Ta2NbW3C4 (Pm)

This crystal was derived from TaNb2C2 (R-3m) by replacing 75% of the Nb by W in an ordered pattern.

Structure relaxed by PBEsol in our DFT code. Relaxed separately: the machine-learned potential PET-MAD-S 1.6.

Computing times, on virtual CPUs of a shared Intel Xeon server
Method | k-points | One run
PBEsol (our DFT code) | 10×6×4 | 3.4 min on 1 CPU
r2SCAN (our DFT code) | 10×6×4 | 4.5 min on 2 CPUs
mBEEF (VASP) | 10×6×4 | not given
RPA@r2SCAN (VASP) | n/a | not given
PET-MAD-S 1.6 | n/a | 2.7 s on 1 CPU
One run is the wall time to compute the 10-atom cell from scratch, at fixed geometry with those k-points, plus any analysis of its bands, orbitals and charges, which differs between methods. The RPA's time for a cell covers about twenty starts of its program, on the primitive cell and several k-meshes, which count as one run.

The formation energy's elemental references include diamond-cubic C. The density of states is a broadened average over interpolated bands, and can be 20% or more from the value at the Fermi level itself.

The crystal is monoclinic (Pm). Its primitive cell in extended XYZ format, in Å:
10
Lattice="-1.5276 -2.6458 0 -4.5855 2.6474 0.001 1.5297 -0.8832 -7.3944" pbc="T T T"
C -0.012 -1.757 -6.069
C -1.516 0.875 -6.086
C -4.593 0.888 -1.329
C -1.52 0.878 -1.351
W -3.071 1.773 -2.492
W -1.51 -0.892 -2.52
W -0.005 0.003 -4.884
Nb -3.056 0 -4.842
Ta -3.052 1.762 -7.381
Ta -3.057 0.001 -0.013

Property | PBEsol | PET-MAD-S 1.6
Formation energy (eV/atom) | −0.377 | −0.407
Volume per atom (Å³) | 11.96 | 12.14
Bulk modulus (GPa) | 322 | 281
Density of states within 0.4 eV of E_F (states/eV per atom) | 0.44 | n/a
Shear modulus (GPa) | 151 | 140
Debye temperature from elasticity (K) | 467 | 449

It has no band gap in PBEsol.

At 0 K, PBEsol finds no imaginary vibration at the zone centre. The RPA's numerical error is about 5 meV per atom in a crystal with a clear gap and 15 in one without, or at times three times that, so it doesn't resolve smaller differences. Between two structures, the frozen 4f shell of Ta or W can add up to 5 meV per atom for each 1% by which their volumes differ. In RPA@r2SCAN (VASP), at the PBEsol geometry and so with some strain energy, this crystal's formation energy from the elements is −0.376 eV/atom, and its energy of mixing from TaNb2C2 and TaW2C2 in the R-3m structure is −0.7 meV/atom.